Relaxed structures from a DFT study of Si on In's site in In2O3 (Ia-3)

They can include metastable forms and reference structures, such as a clean host or a free molecule. Learned potentials proposed many of the starting structures, and made any amorphous part.

A periodic cell (In31O48Si, charge +1), relaxed in r2SCAN:
80
Lattice="0 0 -10.1568 0 10.1568 0 10.1568 0 0" pbc="T T T"
In 7.668 2.138 -10.121
In 2.51 2.86 -10.123
O 8.935 8.949 -9.435
O 3.693 1.358 -9.207
O 6.535 3.727 -9.189
O 1.423 6.483 -9.205
O 9.434 1.22 -8.952
O 1.205 9.436 -8.939
O 0.951 3.694 -8.801
O 8.815 6.128 -8.752
O 6.055 6.536 -8.837
O 4.027 8.75 -8.818
O 6.482 0.954 -8.734
O 3.73 4.115 -8.727
In 5.101 2.554 -7.958
In 0.037 7.669 -8.021
In 8.016 10.118 -7.672
In 2.859 0.036 -7.647
In 2.199 5.102 -7.606
In 7.284 5.103 -7.628
In 0.035 2.512 -7.299
In 5.052 7.625 -7.287
O 1.357 0.953 -6.465
O 8.833 4.101 -6.538
O 3.732 6.06 -6.495
O 9.201 8.731 -6.486
O 6.428 9.186 -6.538
O 4.114 1.431 -6.428
O 6.059 3.664 -6.425
O 0.969 6.535 -6.433
O 8.749 1.34 -6.131
O 6.491 6.422 -6.063
O 3.62 8.834 -6.058
O 1.431 3.731 -6.044
In 5.077 0 -5.081
In 10.155 -0.001 -5.081
In 2.553 2.201 -5.057
In 7.624 2.871 -5.106
In 5.077 5.078 -5.081
In 10.155 5.078 -5.081
In 2.53 7.284 -5.056
In 7.601 7.955 -5.105
O 6.535 1.321 -4.102
O 3.663 3.734 -4.099
O 8.724 6.425 -4.118
O 1.405 8.815 -4.032
O 0.953 1.424 -3.675
O 9.185 3.621 -3.73
O 6.422 4.096 -3.668
O 4.095 6.492 -3.737
O 6.04 8.725 -3.734
O 8.797 9.204 -3.697
O 3.726 0.97 -3.623
O 1.321 6.056 -3.623
In 5.102 2.531 -2.875
In 10.119 7.645 -2.863
In 7.955 5.055 -2.557
In 2.137 0.037 -2.49
In 2.871 5.053 -2.534
In 7.296 10.119 -2.513
In 5.054 7.602 -2.203
In 10.117 2.487 -2.141
O 1.34 4.028 -1.41
O 6.424 6.041 -1.434
O 9.204 6.462 -1.361
O 3.673 9.202 -1.427
O 6.127 1.407 -1.344
O 4.099 3.62 -1.324
O 8.948 0.723 -1.223
O 0.723 8.935 -1.21
O 8.731 3.673 -0.957
O 3.62 6.429 -0.973
O 6.461 8.798 -0.954
O 1.219 1.207 -0.724
In 5.077 -0.001 -0.003
Si 10.155 0 -0.002
In -0.001 5.078 -0.003
In 5.077 5.078 -0.002
In 7.645 7.297 -0.04
In 2.486 8.018 -0.041

A periodic cell (In31O48Si, charge +1), relaxed in r2SCAN:
80
Lattice="0 0 -10.1568 0 10.1568 0 10.1568 0 0" pbc="T T T"
In 0.057 0.038 -10.128
In 5.056 0.035 -10.126
In 2.505 2.867 -10.127
In 7.629 7.293 -10.147
In 2.577 8.012 -10.107
O 6.482 3.732 -9.179
O 1.433 6.481 -9.172
O 8.826 8.83 -9.181
O 3.391 1.195 -8.968
O 9.195 1.426 -8.818
O 0.954 3.692 -8.819
O 6.008 6.536 -8.832
O 6.408 0.985 -8.733
O 3.73 4.06 -8.727
O 8.805 6.069 -8.724
O 4.049 8.962 -8.654
O 1.569 9.323 -8.557
In 5.053 2.51 -7.944
In 0.036 7.633 -7.941
In 7.97 0 -7.62
In 2.195 5.078 -7.62
In 7.261 5.077 -7.62
Si 2.891 10.155 -7.621
In 0.037 2.521 -7.299
In 5.052 7.645 -7.296
O 1.571 0.831 -6.684
O 4.05 1.194 -6.585
O 8.805 4.086 -6.516
O 3.73 6.096 -6.513
O 6.407 9.171 -6.506
O 6.008 3.62 -6.407
O 0.955 6.463 -6.421
O 9.194 8.729 -6.422
O 3.389 8.962 -6.274
O 8.827 1.325 -6.06
O 1.434 3.673 -6.068
O 6.482 6.423 -6.061
In 2.579 2.142 -5.133
In 7.63 2.862 -5.093
In 10.15 5.05 -5.079
In 5.076 5.092 -5.073
In 2.505 7.29 -5.114
In 7.622 7.946 -5.072
In 0.056 10.117 -5.112
In 5.057 10.121 -5.113
O 6.496 1.325 -4.143
O 3.653 3.719 -4.138
O 8.733 6.41 -4.109
O 1.44 8.803 -4.08
O 0.992 1.408 -3.801
O 4.084 6.531 -3.751
O 3.749 0.94 -3.7
O 9.182 3.639 -3.745
O 6.419 4.104 -3.661
O 1.332 6.041 -3.666
O 6.022 8.726 -3.748
O 8.822 9.182 -3.66
In 5.078 2.537 -2.901
In 0.005 7.617 -2.86
In 2.208 -0.001 -2.541
In 7.276 -0.001 -2.541
In 2.867 5.078 -2.542
In 7.957 5.077 -2.541
In 0.005 2.538 -2.223
In 5.077 7.619 -2.182
O 8.823 0.972 -1.422
O 1.332 4.114 -1.418
O 6.419 6.052 -1.423
O 3.749 9.215 -1.382
O 6.022 1.429 -1.334
O 4.084 3.625 -1.333
O 9.182 6.517 -1.338
O 0.991 8.746 -1.283
O 1.441 1.353 -1.002
O 8.734 3.745 -0.975
O 3.653 6.437 -0.946
O 6.496 8.83 -0.939
In 7.622 2.21 -0.011
In 5.075 5.064 -0.011
In 10.15 5.106 -0.004

A periodic cell (In63O96Si, charge +1), relaxed in r2SCAN:
160
Lattice="-10.1568 -10.1568 0 -10.1568 0 -10.1568 0 -10.1568 -10.1568" pbc="T T T"
O -11.372 -11.366 -19.588
O -14.246 -13.785 -18.986
O -16.586 -16.206 -18.887
In -13.03 -15.213 -17.781
In -12.294 -10.198 -17.831
In -10.127 -7.651 -17.459
In -15.238 -12.695 -17.433
O -16.579 -14.255 -16.653
O -13.873 -11.126 -16.686
O -16.206 -18.887 -16.586
O -14.255 -16.653 -16.579
O -11.116 -11.586 -16.644
O -8.805 -9.206 -16.648
O -11.574 -8.82 -16.288
O -18.887 -16.586 -16.206
O -13.815 -13.894 -16.207
In -12.701 -12.358 -15.251
In -12.694 -17.434 -15.238
In -15.24 -15.24 -15.24
In -17.781 -13.03 -15.213
In -10.157 -10.158 -15.243
In -7.608 -7.96 -15.227
O -16.653 -16.579 -14.255
O -11.584 -13.897 -14.272
O -8.743 -11.502 -14.267
O -13.803 -8.82 -14.279
O -13.785 -18.986 -14.245
O -11.125 -16.686 -13.873
O -16.208 -13.816 -13.894
O -14.273 -11.584 -13.897
O -9.19 -8.737 -13.896
O -11.126 -6.513 -13.905
O -13.894 -16.207 -13.815
O -8.82 -14.279 -13.803
O -18.987 -14.245 -13.785
O -11.506 -11.129 -13.844
O -6.408 -9.187 -13.8
In -15.213 -17.781 -13.03
In -10.161 -12.702 -13.041
In -12.358 -15.252 -12.701
In -17.434 -15.238 -12.694
In -13.042 -10.161 -12.702
In -7.962 -10.16 -12.695
In -2.854 -10.186 -12.662
In -12.354 -5.087 -12.706
In -15.252 -12.701 -12.358
In -5.087 -12.706 -12.354
In -10.153 -7.618 -12.352
In -10.198 -17.831 -12.294
O -8.82 -16.288 -11.574
O -13.897 -14.273 -11.584
O -16.644 -11.117 -11.586
O -6.418 -11.124 -11.576
O -11.499 -9.194 -11.586
O -8.812 -6.047 -11.57
O -11.13 -13.845 -11.506
O -9.194 -11.586 -11.499
O -14.267 -8.743 -11.501
O -4.026 -8.739 -11.493
O -6.034 -6.511 -11.493
O -11.108 -3.666 -11.508
O -11.366 -19.588 -11.372
O -19.587 -11.372 -11.366
O -11.586 -16.645 -11.116
O -16.686 -13.873 -11.125
O -6.513 -13.906 -11.126
O -13.844 -11.506 -11.129
O -3.665 -11.509 -11.108
O -8.727 -8.814 -11.119
O -11.576 -6.418 -11.123
In -10.158 -15.244 -10.157
In -12.702 -13.042 -10.161
In -7.617 -12.352 -10.153
In -17.831 -12.294 -10.199
In -15.244 -10.158 -10.158
In -10.157 -10.157 -10.157
In -5.07 -10.156 -10.155
In -12.696 -7.962 -10.16
In -7.611 -7.271 -10.152
In -10.156 -5.07 -10.156
In -5.078 -5.078 -10.157
In -12.663 -2.855 -10.186
In -7.651 -17.459 -10.127
In -2.482 -8.019 -10.115
O -8.738 -13.896 -9.19
O -11.586 -11.499 -9.194
O -16.648 -8.805 -9.205
O -6.469 -8.807 -9.184
O -13.801 -6.408 -9.187
O -3.627 -6.44 -9.188
O -8.728 -3.668 -9.197
O -0.725 -8.942 -8.947
O -8.948 -0.725 -8.941
O -9.205 -16.648 -8.805
O -14.28 -13.803 -8.82
O -16.288 -11.574 -8.82
O -6.046 -11.57 -8.812
O -11.119 -8.727 -8.814
O -9.184 -6.469 -8.807
O -11.502 -14.267 -8.743
O -8.814 -11.119 -8.727
O -13.896 -9.19 -8.737
O -3.668 -9.197 -8.727
O -6.416 -6.04 -8.729
O -11.494 -4.026 -8.739
In -10.16 -12.696 -7.962
In -15.227 -7.607 -7.959
In -5.062 -7.612 -7.955
In -10.116 -2.482 -8.019
In -17.459 -10.127 -7.651
In -7.96 -15.227 -7.607
In -12.352 -10.154 -7.618
In -7.271 -10.153 -7.611
In -7.956 -5.061 -7.612
In -2.88 -5.076 -7.619
In -10.152 -7.612 -7.271
In -5.1 -2.532 -7.284
O -13.905 -11.127 -6.513
O -8.807 -9.184 -6.469
O -1.327 -6.068 -6.528
O -11.493 -6.034 -6.511
O -6.419 -4.106 -6.498
O -9.187 -13.801 -6.408
O -11.123 -11.576 -6.417
O -6.041 -8.73 -6.416
O -4.106 -6.498 -6.419
O -9.189 -3.627 -6.44
O -3.66 -3.734 -6.058
O -6.528 -1.327 -6.068
O -6.51 -11.493 -6.034
O -11.57 -8.812 -6.046
O -8.729 -6.416 -6.041
In -12.706 -12.354 -5.086
In -10.156 -10.156 -5.07
In -5.078 -10.157 -5.078
In -7.612 -7.956 -5.062
In -2.532 -7.284 -5.1
In -10.157 -5.078 -5.078
In -5.073 -5.073 -5.073
In 0 -5.078 -5.078
In -7.619 -2.88 -5.075
In -5.078 0 -5.078
O -6.498 -6.419 -4.106
O -1.427 -3.727 -4.108
O -8.74 -11.493 -4.026
O -11.509 -11.108 -3.665
O -9.197 -8.728 -3.668
O -3.734 -6.058 -3.66
O -6.058 -3.661 -3.734
O -4.108 -1.426 -3.727
O -6.44 -9.188 -3.627
In -10.186 -12.663 -2.854
In -5.076 -7.619 -2.88
In -8.019 -10.116 -2.482
In -7.284 -5.1 -2.532
O -3.727 -4.108 -1.426
O -6.068 -6.529 -1.327
O -8.941 -8.947 -0.724
In -5.078 -5.079 0
Si 0.001 0.001 0.001

A periodic cell (In31O48Si, charge +1), relaxed in HSE06:
80
Lattice="0 0 -10.1568 0 10.1568 0 10.1568 0 0" pbc="T T T"
In 7.67 2.134 -10.13
In 2.51 2.857 -10.122
O 8.934 8.948 -9.434
O 3.7 1.36 -9.203
O 6.531 3.721 -9.188
O 1.417 6.489 -9.199
O 9.431 1.222 -8.95
O 1.207 9.432 -8.937
O 0.955 3.702 -8.799
O 8.809 6.128 -8.759
O 6.056 6.53 -8.835
O 4.027 8.756 -8.813
O 6.488 0.96 -8.741
O 3.727 4.113 -8.732
In 5.1 2.557 -7.957
In 0.027 7.671 -8.025
In 8.022 10.127 -7.674
In 2.856 0.038 -7.648
In 2.201 5.101 -7.602
In 7.283 5.098 -7.629
In 0.037 2.511 -7.302
In 5.057 7.626 -7.287
O 1.359 0.956 -6.458
O 8.832 4.098 -6.533
O 3.735 6.064 -6.495
O 9.195 8.739 -6.491
O 6.434 9.185 -6.535
O 4.113 1.427 -6.431
O 6.063 3.664 -6.423
O 0.97 6.532 -6.438
O 8.755 1.346 -6.131
O 6.491 6.42 -6.067
O 3.625 8.833 -6.061
O 1.426 3.728 -6.046
In 5.077 0 -5.081
In 10.155 0 -5.081
In 2.556 2.202 -5.058
In 7.625 2.872 -5.1
In 5.077 5.078 -5.081
In 10.155 5.078 -5.081
In 2.53 7.284 -5.061
In 7.598 7.954 -5.104
O 6.529 1.324 -4.101
O 3.663 3.736 -4.095
O 8.728 6.428 -4.116
O 1.399 8.81 -4.031
O 0.959 1.417 -3.67
O 9.185 3.624 -3.724
O 6.419 4.092 -3.667
O 4.092 6.492 -3.739
O 6.042 8.729 -3.731
O 8.795 9.2 -3.703
O 3.72 0.971 -3.627
O 1.323 6.058 -3.629
In 5.097 2.53 -2.875
In 10.118 7.645 -2.86
In 7.953 5.055 -2.56
In 2.133 0.029 -2.488
In 2.871 5.058 -2.533
In 7.298 10.119 -2.514
In 5.054 7.599 -2.205
In 10.126 2.485 -2.136
O 1.345 4.028 -1.403
O 6.428 6.043 -1.43
O 9.199 6.455 -1.363
O 3.667 9.196 -1.421
O 6.127 1.4 -1.349
O 4.097 3.626 -1.326
O 8.947 0.724 -1.223
O 0.724 8.935 -1.211
O 8.738 3.668 -0.963
O 3.623 6.435 -0.973
O 6.455 8.796 -0.959
O 1.22 1.209 -0.727
Si 0 0.001 -0.001
In 5.077 0 -0.003
In 5.077 5.078 -0.003
In 10.155 5.078 -0.003
In 7.644 7.299 -0.04
In 2.484 8.023 -0.032

A periodic cell (In31O48Si, net moment 1 μB), relaxed in HSE06:
80
Lattice="0 0 -10.1568 0 10.1568 0 10.1568 0 0" pbc="T T T"
In 7.666 2.137 -10.135
In 2.513 2.858 -10.126
O 8.936 8.948 -9.437
O 3.697 1.356 -9.211
O 6.532 3.722 -9.193
O 1.42 6.485 -9.205
O 9.435 1.216 -8.959
O 1.204 9.432 -8.945
O 0.954 3.695 -8.806
O 8.81 6.127 -8.763
O 6.058 6.531 -8.842
O 4.025 8.752 -8.821
O 6.487 0.959 -8.745
O 3.731 4.113 -8.734
In 5.1 2.553 -7.963
In 0.03 7.665 -8.026
In 2.86 0.037 -7.653
In 8.016 10.12 -7.676
In 2.201 5.099 -7.61
In 7.284 5.098 -7.634
In 0.039 2.511 -7.305
In 5.055 7.622 -7.294
O 1.358 0.952 -6.468
O 8.832 4.095 -6.542
O 3.734 6.06 -6.5
O 9.196 8.733 -6.494
O 6.43 9.181 -6.541
O 4.114 1.428 -6.434
O 6.062 3.663 -6.431
O 0.971 6.53 -6.441
O 8.753 1.342 -6.14
O 6.49 6.42 -6.071
O 3.623 8.83 -6.068
O 1.43 3.73 -6.05
In 2.554 2.199 -5.064
In 7.624 2.87 -5.11
In 5.078 5.075 -5.087
In 10.155 5.076 -5.087
In 2.53 7.282 -5.065
In 7.601 7.952 -5.109
In 5.078 10.154 -5.087
In 10.155 10.154 -5.087
O 6.533 1.321 -4.106
O 3.665 3.731 -4.103
O 8.725 6.422 -4.123
O 1.401 8.808 -4.037
O 0.959 1.418 -3.678
O 9.184 3.621 -3.733
O 6.421 4.091 -3.674
O 4.093 6.488 -3.743
O 6.042 8.723 -3.741
O 8.798 9.2 -3.705
O 3.723 0.969 -3.633
O 1.323 6.057 -3.632
In 5.099 2.529 -2.881
In 10.117 7.642 -2.868
In 7.954 5.054 -2.564
In 2.137 0.028 -2.497
In 2.871 5.053 -2.541
In 7.297 10.115 -2.521
In 5.056 7.599 -2.211
In 10.124 2.485 -2.147
O 6.128 1.399 -1.354
O 1.344 4.025 -1.41
O 6.425 6.04 -1.439
O 9.202 6.458 -1.366
O 3.671 9.194 -1.431
O 4.097 3.621 -1.332
O 8.949 0.725 -1.227
O 0.729 8.934 -1.215
O 8.735 3.669 -0.969
O 3.623 6.429 -0.982
O 6.46 8.796 -0.963
O 1.218 1.205 -0.73
Si 0.001 0.004 -0.002
In -0.001 5.076 -0.008
In 5.078 5.076 -0.009
In 7.644 7.295 -0.048
In 2.487 8.015 -0.042
In 5.078 10.154 -0.009

A periodic cell (In31O48Si, charge +1), relaxed in DD-RSH-CAM:
80
Lattice="0 0 -10.1568 0 10.1568 0 10.1568 0 0" pbc="T T T"
In 7.667 2.131 -10.137
In 2.512 2.86 -10.118
O 8.94 8.947 -9.432
O 3.707 1.365 -9.201
O 6.525 3.717 -9.186
O 1.408 6.496 -9.196
O 9.428 1.215 -8.949
O 1.208 9.429 -8.944
O 0.957 3.708 -8.795
O 8.802 6.129 -8.768
O 6.057 6.523 -8.83
O 4.026 8.765 -8.806
O 6.495 0.963 -8.75
O 3.724 4.113 -8.737
In 5.1 2.557 -7.958
In 0.02 7.668 -8.028
In 8.024 10.134 -7.671
In 2.859 0.042 -7.647
In 2.2 5.101 -7.602
In 7.28 5.098 -7.628
In 0.041 2.512 -7.299
In 5.058 7.625 -7.284
O 1.363 0.958 -6.451
O 8.827 4.097 -6.526
O 3.731 6.065 -6.49
O 9.193 8.747 -6.498
O 6.439 9.183 -6.529
O 4.112 1.422 -6.434
O 6.064 3.669 -6.427
O 0.972 6.526 -6.443
O 8.764 1.353 -6.132
O 6.486 6.424 -6.068
O 3.632 8.828 -6.062
O 1.421 3.725 -6.046
In 5.077 -0.001 -5.081
In 10.155 0 -5.081
In 2.556 2.201 -5.058
In 7.624 2.875 -5.1
In 5.077 5.078 -5.081
In 10.155 5.078 -5.081
In 2.53 7.281 -5.061
In 7.598 7.955 -5.104
O 6.522 1.328 -4.1
O 3.668 3.732 -4.094
O 8.733 6.431 -4.115
O 1.39 8.803 -4.03
O 0.962 1.409 -3.663
O 9.182 3.63 -3.719
O 6.423 4.091 -3.672
O 4.09 6.487 -3.735
O 6.043 8.734 -3.727
O 8.791 9.198 -3.71
O 3.715 0.973 -3.633
O 1.327 6.059 -3.636
In 5.097 2.531 -2.878
In 10.114 7.643 -2.863
In 7.954 5.055 -2.56
In 2.13 0.022 -2.491
In 2.874 5.059 -2.534
In 7.295 10.116 -2.516
In 5.054 7.599 -2.204
In 10.133 2.488 -2.134
O 6.128 1.39 -1.356
O 1.352 4.027 -1.393
O 6.431 6.044 -1.425
O 9.197 6.449 -1.367
O 3.66 9.193 -1.412
O 4.096 3.633 -1.331
O 8.947 0.727 -1.217
O 0.727 8.941 -1.212
O 8.746 3.66 -0.966
O 3.629 6.44 -0.976
O 6.448 8.792 -0.961
O 1.214 1.21 -0.73
Si 0 0.001 0
In 5.077 0 -0.003
In 5.077 5.078 -0.003
In 10.155 5.078 -0.003
In 7.642 7.296 -0.043
In 2.487 8.025 -0.025

A periodic cell (In31O48Si, net moment 1 μB), relaxed in DD-RSH-CAM:
80
Lattice="0 0 -10.1568 0 10.1568 0 10.1568 0 0" pbc="T T T"
In 7.667 2.129 -10.143
In 2.513 2.859 -10.124
O 8.944 8.943 -9.438
O 3.706 1.363 -9.206
O 6.524 3.716 -9.193
O 1.409 6.496 -9.203
O 9.435 1.208 -8.955
O 1.21 9.432 -8.954
O 6.498 0.96 -8.755
O 0.959 3.705 -8.8
O 8.804 6.128 -8.775
O 6.056 6.521 -8.836
O 4.024 8.764 -8.814
O 3.725 4.11 -8.74
In 5.104 2.555 -7.964
In 0.022 7.667 -8.034
In 2.86 0.039 -7.651
In 8.024 10.129 -7.678
In 2.2 5.102 -7.608
In 7.281 5.096 -7.636
In 0.041 2.512 -7.304
In 5.057 7.625 -7.291
O 1.364 0.958 -6.458
O 8.827 4.097 -6.532
O 3.731 6.064 -6.495
O 9.194 8.743 -6.505
O 6.437 9.181 -6.533
O 4.113 1.423 -6.439
O 6.065 3.668 -6.433
O 0.972 6.522 -6.447
O 8.765 1.349 -6.141
O 1.424 3.724 -6.052
O 6.485 6.422 -6.075
O 3.632 8.825 -6.066
In 2.557 2.199 -5.061
In 7.626 2.872 -5.107
In -0.001 5.076 -5.087
In 5.078 5.076 -5.087
In 2.529 7.279 -5.067
In 7.598 7.952 -5.113
In -0.001 10.154 -5.087
In 5.078 10.154 -5.087
O 6.523 1.326 -4.108
O 3.67 3.73 -4.099
O 8.73 6.428 -4.121
O 1.39 8.802 -4.036
O 0.961 1.407 -3.667
O 9.183 3.629 -3.727
O 6.424 4.088 -3.68
O 4.09 6.483 -3.741
O 6.043 8.728 -3.735
O 8.791 9.195 -3.714
O 3.717 0.97 -3.641
O 1.328 6.055 -3.642
In 5.097 2.527 -2.883
In 10.116 7.64 -2.869
In 7.954 5.05 -2.566
In 2.13 0.02 -2.496
In 2.874 5.056 -2.538
In 7.295 10.113 -2.522
In 5.052 7.596 -2.21
In 10.132 2.485 -2.139
O 6.129 1.388 -1.361
O 1.351 4.023 -1.399
O 6.43 6.041 -1.434
O 9.197 6.449 -1.373
O 3.66 9.192 -1.42
O 4.099 3.631 -1.337
O 8.944 0.724 -1.219
O 0.728 8.943 -1.22
O 8.745 3.658 -0.971
O 3.631 6.436 -0.981
O 6.45 8.79 -0.968
O 1.21 1.209 -0.731
Si 0.002 0.003 -0.003
In 5.077 5.076 -0.009
In 10.156 5.076 -0.009
In 7.642 7.294 -0.049
In 2.486 8.024 -0.034
In 5.077 10.154 -0.009
